Relaxed structures: Nb4VRh5

Biaxial strain was applied to Nb4VRh5 in the (001) plane. Positive strain is tensile. The atoms and the rest of the lattice relaxed, so that the only stress is the imposed one.

Nb4VRh5 (P4/mmm), relaxed in PBEsol (GPAW):
{"group": "P4/mmm", "cell": {"a": 2.81, "c": 18.911}, "sites": [["Nb", "2g", 0, 0, 0.1941], ["Nb", "2g", 0, 0, 0.3978], ["Rh", "1d", 0.5, 0.5, 0.5], ["Rh", "2h", 0.5, 0.5, 0.0885], ["Rh", "2h", 0.5, 0.5, 0.2959], ["V", "1a", 0, 0, 0]]}

Nb4VRh5 (P4/mmm), -1.5% biaxial strain in the (001) plane, relaxed in r2SCAN (VASP):
{"group": "P4/mmm", "cell": {"a": 2.788, "c": 19.226}, "sites": [["Nb", "2g", 0, 0, 0.1939], ["Nb", "2g", 0, 0, 0.3976], ["Rh", "1d", 0.5, 0.5, 0.5], ["Rh", "2h", 0.5, 0.5, 0.0878], ["Rh", "2h", 0.5, 0.5, 0.2957], ["V", "1a", 0, 0, 0]]}

Nb4VRh5 (P4/mmm), -1.5% biaxial strain in the (001) plane, relaxed in PBEsol (GPAW):
{"group": "P4/mmm", "cell": {"a": 2.768, "c": 19.166}, "sites": [["Nb", "2g", 0, 0, 0.1942], ["Nb", "2g", 0, 0, 0.3977], ["Rh", "1d", 0.5, 0.5, 0.5], ["Rh", "2h", 0.5, 0.5, 0.089], ["Rh", "2h", 0.5, 0.5, 0.2959], ["V", "1a", 0, 0, 0]]}

Nb4VRh5 (P4/mmm), -0.75% biaxial strain in the (001) plane, relaxed in r2SCAN (VASP):
{"group": "P4/mmm", "cell": {"a": 2.81, "c": 19.097}, "sites": [["Nb", "2g", 0, 0, 0.1938], ["Nb", "2g", 0, 0, 0.3977], ["Rh", "1d", 0.5, 0.5, 0.5], ["Rh", "2h", 0.5, 0.5, 0.0875], ["Rh", "2h", 0.5, 0.5, 0.2958], ["V", "1a", 0, 0, 0]]}

Nb4VRh5 (P4/mmm), -0.75% biaxial strain in the (001) plane, relaxed in PBEsol (GPAW):
{"group": "P4/mmm", "cell": {"a": 2.789, "c": 19.037}, "sites": [["Nb", "2g", 0, 0, 0.1942], ["Nb", "2g", 0, 0, 0.3978], ["Rh", "1d", 0.5, 0.5, 0.5], ["Rh", "2h", 0.5, 0.5, 0.0888], ["Rh", "2h", 0.5, 0.5, 0.2959], ["V", "1a", 0, 0, 0]]}

Nb4VRh5 (P4/mmm), +0.75% biaxial strain in the (001) plane, relaxed in r2SCAN (VASP):
{"group": "P4/mmm", "cell": {"a": 2.852, "c": 18.843}, "sites": [["Nb", "2g", 0, 0, 0.1936], ["Nb", "2g", 0, 0, 0.3975], ["Rh", "1d", 0.5, 0.5, 0.5], ["Rh", "2h", 0.5, 0.5, 0.0866], ["Rh", "2h", 0.5, 0.5, 0.2957], ["V", "1a", 0, 0, 0]]}

Nb4VRh5 (P4/mmm), +0.75% biaxial strain in the (001) plane, relaxed in PBEsol (GPAW):
{"group": "P4/mmm", "cell": {"a": 2.831, "c": 18.781}, "sites": [["Nb", "2g", 0, 0, 0.194], ["Nb", "2g", 0, 0, 0.3978], ["Rh", "1d", 0.5, 0.5, 0.5], ["Rh", "2h", 0.5, 0.5, 0.0882], ["Rh", "2h", 0.5, 0.5, 0.2959], ["V", "1a", 0, 0, 0]]}

Nb4VRh5 (P4/mmm), +1.5% biaxial strain in the (001) plane, relaxed in r2SCAN (VASP):
{"group": "P4/mmm", "cell": {"a": 2.873, "c": 18.714}, "sites": [["Nb", "2g", 0, 0, 0.1936], ["Nb", "2g", 0, 0, 0.3975], ["Rh", "1d", 0.5, 0.5, 0.5], ["Rh", "2h", 0.5, 0.5, 0.0862], ["Rh", "2h", 0.5, 0.5, 0.2958], ["V", "1a", 0, 0, 0]]}

Nb4VRh5 (P4/mmm), +1.5% biaxial strain in the (001) plane, relaxed in PBEsol (GPAW):
{"group": "P4/mmm", "cell": {"a": 2.852, "c": 18.649}, "sites": [["Nb", "2g", 0, 0, 0.194], ["Nb", "2g", 0, 0, 0.3977], ["Rh", "1d", 0.5, 0.5, 0.5], ["Rh", "2h", 0.5, 0.5, 0.0879], ["Rh", "2h", 0.5, 0.5, 0.2959], ["V", "1a", 0, 0, 0]]}

Nb4VRh5 (P4/mmm), +1.5% biaxial strain in the (001) plane, other dimensions held, relaxed in r2SCAN (VASP):
{"group": "P4/mmm", "cell": {"a": 2.873, "c": 18.971}, "sites": [["Nb", "2g", 0, 0, 0.1937], ["Nb", "2g", 0, 0, 0.3975], ["Rh", "1d", 0.5, 0.5, 0.5], ["Rh", "2h", 0.5, 0.5, 0.0863], ["Rh", "2h", 0.5, 0.5, 0.2958], ["V", "1a", 0, 0, 0]]}

Nb4VRh5 (P4/mmm), +1.5% biaxial strain in the (001) plane, other dimensions held, relaxed in PBEsol (GPAW):
{"group": "P4/mmm", "cell": {"a": 2.852, "c": 18.911}, "sites": [["Nb", "2g", 0, 0, 0.1941], ["Nb", "2g", 0, 0, 0.3978], ["Rh", "1d", 0.5, 0.5, 0.5], ["Rh", "2h", 0.5, 0.5, 0.0881], ["Rh", "2h", 0.5, 0.5, 0.2959], ["V", "1a", 0, 0, 0]]}
